Relaxed structures: Pb2HfZrO6

Biaxial strain was applied to Pb2HfZrO6 in the (110) plane. Positive strain is tensile. Indices refer to the conventional cell of the ordered crystal (I4mm). On the tetragonal axes of the simpler crystal in which Zr and Hf aren't told apart, (110) is of the type {100}. The atoms and the rest of the lattice relaxed, so that the only stress is the imposed one.

Pb2HfZrO6 (I4mm), unstable to distortion according to a learned potential, relaxed in r2SCAN (VASP):
{"group": "I4mm", "cell": {"a": 5.835, "c": 8.451}, "sites": [["Hf", "2a", 0, 0, 0.2753], ["O", "2a", 0, 0, 0.0417], ["O", "2a", 0, 0, 0.5389], ["O", "8c", 0.2485, 0.2485, 0.3086], ["Pb", "4b", 0, 0.5, 0.4897], ["Zr", "2a", 0, 0, 0.7742]]}

Pb2HfZrO6 (I4mm), -2% biaxial strain in the (110) plane, relaxed in r2SCAN (VASP):
{"group": "Fmm2", "cell": {"a": 8.087, "b": 8.361, "c": 8.283}, "sites": [["Hf", "4a", 0, 0, 0.7235], ["O", "4a", 0, 0, 0.4634], ["O", "4a", 0, 0, 0.9608], ["O", "8c", 0, 0.2483, 0.6954], ["O", "8d", 0.2487, 0, 0.6898], ["Pb", "8b", 0.25, 0.25, 0.0068], ["Zr", "4a", 0, 0, 0.2244]]}

Pb2HfZrO6 (I4mm), -2% biaxial strain in the (110) plane, relaxed in PBEsol (VASP):
{"group": "Fmm2", "cell": {"a": 8.053, "b": 8.325, "c": 8.251}, "sites": [["Hf", "4a", 0, 0, 0.7238], ["O", "4a", 0, 0, 0.464], ["O", "4a", 0, 0, 0.962], ["O", "8c", 0, 0.2485, 0.6957], ["O", "8d", 0.249, 0, 0.689], ["Pb", "8b", 0.25, 0.25, 0.0061], ["Zr", "4a", 0, 0, 0.2246]]}

Pb2HfZrO6 (I4mm), -1% biaxial strain in the (110) plane, relaxed in r2SCAN (VASP):
{"group": "Fmm2", "cell": {"a": 8.169, "b": 8.305, "c": 8.367}, "sites": [["Hf", "4a", 0, 0, 0.276], ["O", "4a", 0, 0, 0.0404], ["O", "4a", 0, 0, 0.5377], ["O", "8c", 0, 0.2484, 0.3066], ["O", "8d", 0.2486, 0, 0.3093], ["Pb", "8b", 0.25, 0.25, 0.4915], ["Zr", "4a", 0, 0, 0.775]]}

Pb2HfZrO6 (I4mm), -1% biaxial strain in the (110) plane, relaxed in PBEsol (VASP):
{"group": "Fmm2", "cell": {"a": 8.135, "b": 8.272, "c": 8.335}, "sites": [["Hf", "4a", 0, 0, 0.2758], ["O", "4a", 0, 0, 0.0392], ["O", "4a", 0, 0, 0.537], ["O", "8c", 0, 0.2486, 0.3066], ["O", "8d", 0.2488, 0, 0.3098], ["Pb", "8b", 0.25, 0.25, 0.4922], ["Zr", "4a", 0, 0, 0.7749]]}

Pb2HfZrO6 (I4mm), +1% biaxial strain in the (110) plane, relaxed in r2SCAN (VASP):
{"group": "Fmm2", "cell": {"a": 8.198, "b": 8.334, "c": 8.536}, "sites": [["Hf", "4a", 0, 0, 0.7258], ["O", "4a", 0, 0, 0.4597], ["O", "4a", 0, 0, 0.9568], ["O", "8c", 0, 0.2483, 0.6919], ["O", "8d", 0.2486, 0, 0.6893], ["Pb", "8b", 0.25, 0.25, 0.0122], ["Zr", "4a", 0, 0, 0.227]]}

Pb2HfZrO6 (I4mm), +1% biaxial strain in the (110) plane, relaxed in PBEsol (VASP):
{"group": "Fmm2", "cell": {"a": 8.164, "b": 8.3, "c": 8.503}, "sites": [["Hf", "4a", 0, 0, 0.7257], ["O", "4a", 0, 0, 0.4605], ["O", "4a", 0, 0, 0.958], ["O", "8c", 0, 0.2486, 0.692], ["O", "8d", 0.2488, 0, 0.6889], ["Pb", "8b", 0.25, 0.25, 0.0116], ["Zr", "4a", 0, 0, 0.2268]]}

Pb2HfZrO6 (I4mm), +2% biaxial strain in the (110) plane, relaxed in r2SCAN (VASP):
{"group": "Fmm2", "cell": {"a": 8.145, "b": 8.417, "c": 8.621}, "sites": [["Hf", "4a", 0, 0, 0.727], ["O", "4a", 0, 0, 0.458], ["O", "4a", 0, 0, 0.9551], ["O", "8c", 0, 0.2482, 0.6923], ["O", "8d", 0.2487, 0, 0.6873], ["Pb", "8b", 0.25, 0.25, 0.0142], ["Zr", "4a", 0, 0, 0.2282]]}

Pb2HfZrO6 (I4mm), +2% biaxial strain in the (110) plane, relaxed in PBEsol (VASP):
{"group": "Fmm2", "cell": {"a": 8.112, "b": 8.382, "c": 8.588}, "sites": [["Hf", "4a", 0, 0, 0.7268], ["O", "4a", 0, 0, 0.4589], ["O", "4a", 0, 0, 0.9564], ["O", "8c", 0, 0.2484, 0.6926], ["O", "8d", 0.2489, 0, 0.6867], ["Pb", "8b", 0.25, 0.25, 0.0136], ["Zr", "4a", 0, 0, 0.2281]]}

Pb2HfZrO6 (I4mm), +2% biaxial strain in the (110) plane, other dimensions held, relaxed in r2SCAN (VASP):
{"group": "Fmm2", "cell": {"a": 8.252, "b": 8.417, "c": 8.621}, "sites": [["Hf", "4a", 0, 0, 0.726], ["O", "4a", 0, 0, 0.4571], ["O", "4a", 0, 0, 0.9543], ["O", "8c", 0, 0.2482, 0.6913], ["O", "8d", 0.2485, 0, 0.6887], ["Pb", "8b", 0.25, 0.25, 0.0157], ["Zr", "4a", 0, 0, 0.2272]]}

Pb2HfZrO6 (I4mm), +2% biaxial strain in the (110) plane, other dimensions held, relaxed in PBEsol (VASP):
{"group": "Fmm2", "cell": {"a": 8.217, "b": 8.382, "c": 8.588}, "sites": [["Hf", "4a", 0, 0, 0.7257], ["O", "4a", 0, 0, 0.458], ["O", "4a", 0, 0, 0.9556], ["O", "8c", 0, 0.2485, 0.6915], ["O", "8d", 0.2488, 0, 0.6884], ["Pb", "8b", 0.25, 0.25, 0.0151], ["Zr", "4a", 0, 0, 0.2268]]}
